Relaxed structures: Sb4S3Te3

Sheets with different numbers of (100) layers were taken from layered Sb4S3Te3, stacked as in the bulk. Indices refer to the conventional cell of the ordered crystal (Cm). Each sheet stands free in vacuum, and its atoms and in-plane lattice relaxed.

A sheet of Sb4S3Te3 (Cm), 1 layer, relaxed in PBE+D3(BJ):
10
Lattice="7.0233 0 0 0 4.0591 0 0 0 20.285" pbc="T T F"
Te 1.177 2.03 6.461
S 4.681 0 6.938
Sb 2.436 0 8.173
Sb 5.807 2.03 8.401
Te 0.02 0 10.358
Te 3.475 2.03 10.38
Sb 4.709 0 12.359
Sb 1.143 2.03 12.543
S 2.293 0 13.798
S 5.864 2.03 13.765

A sheet of Sb4S3Te3 (Cm), 2 layers, relaxed in PBE+D3(BJ):
20
Lattice="7.0333 0 0 0 4.0666 0 0 0 29.9201" pbc="T T F"
Te 1.172 2.033 6.428
S 4.681 0 6.91
Sb 2.411 0 8.163
Sb 5.805 2.033 8.334
Te 0.013 0 10.316
Te 3.475 2.033 10.337
Sb 4.679 0 12.324
Sb 1.146 2.033 12.461
S 2.333 0 13.739
S 5.837 2.033 13.714
Te 6.981 0 16.175
S 3.465 2.033 16.601
Sb 1.236 2.033 17.871
Sb 4.593 0 18.072
Te 5.827 2.033 20.025
Te 2.261 0 20.069
Sb 3.503 2.033 22.042
Sb 6.965 0 22.214
S 4.654 0 23.436
S 1.069 2.033 23.472

A sheet of Sb4S3Te3 (Cm), 3 layers, relaxed in PBE+D3(BJ):
30
Lattice="7.0341 0 0 0 4.0702 0 0 0 39.5551" pbc="T T F"
Te 1.165 2.035 6.406
S 4.673 0 6.89
Sb 2.402 0 8.142
Sb 5.797 2.035 8.306
Te 0.003 0 10.293
Te 3.469 2.035 10.315
Sb 4.672 0 12.299
Sb 1.138 2.035 12.433
S 2.322 0 13.71
S 5.829 2.035 13.691
Te 6.98 0 16.142
S 3.462 2.035 16.575
Sb 1.204 2.035 17.871
Sb 4.588 0 17.996
Te 2.263 0 20.035
Te 5.823 2.035 19.99
Sb 3.465 2.035 22.02
Sb 6.974 0 22.125
S 4.617 0 23.4
S 1.115 2.035 23.419
Te 5.76 2.035 25.827
S 2.244 0 26.257
Sb 0.014 0 27.518
Sb 3.369 2.035 27.733
Te 4.605 0 29.681
Te 1.035 2.035 29.723
Sb 2.279 0 31.69
Sb 5.739 2.035 31.875
S 6.876 0 33.127
S 3.431 2.035 33.09
